Relaxed structures: MgZnO2

Shear strain was applied to MgZnO2 between [001] and [100]. The strain is the decrease of the right angle between them, in hundredths of a radian. Indices refer to the conventional cell of the ordered crystal (Pmc21). On the hexagonal axes of the simpler crystal in which Mg and Zn aren't told apart, [001] is of the type <0001> and [100] is of the type <11-20>. Only the atoms relaxed in the strained cells.

MgZnO2 (Pmc21), +1.5% shear strain between [001] and [100], relaxed in PBEsol (VASP):
{"group": "Pc", "cell": {"a": 3.273, "b": 5.613, "c": 5.163, "beta": 90.86}, "sites": [["Mg", "2a", 0.0011, 0.3283, 0.4981], ["O", "2a", 0.4989, 0.1671, 0.3828], ["O", "2a", 0.9987, 0.3364, 0.8818], ["Zn", "2a", 0.5013, 0.1677, 0.9979]]}

MgZnO2 (Pmc21), +3% shear strain between [001] and [100], relaxed in PBEsol (VASP):
{"group": "Pc", "cell": {"a": 3.273, "b": 5.613, "c": 5.163, "beta": 91.72}, "sites": [["Mg", "2a", 0.0022, 0.3283, 0.4982], ["O", "2a", 0.4977, 0.1671, 0.3827], ["O", "2a", 0.9974, 0.3364, 0.8818], ["Zn", "2a", 0.5027, 0.1677, 0.9979]]}

MgZnO2 (Pmc21), +4.5% shear strain between [001] and [100], relaxed in PBEsol (VASP):
{"group": "Pc", "cell": {"a": 3.273, "b": 5.613, "c": 5.164, "beta": 92.58}, "sites": [["Mg", "2a", 0.0033, 0.3282, 0.4982], ["O", "2a", 0.4965, 0.167, 0.3826], ["O", "2a", 0.9961, 0.3365, 0.8818], ["Zn", "2a", 0.5041, 0.1677, 0.998]]}
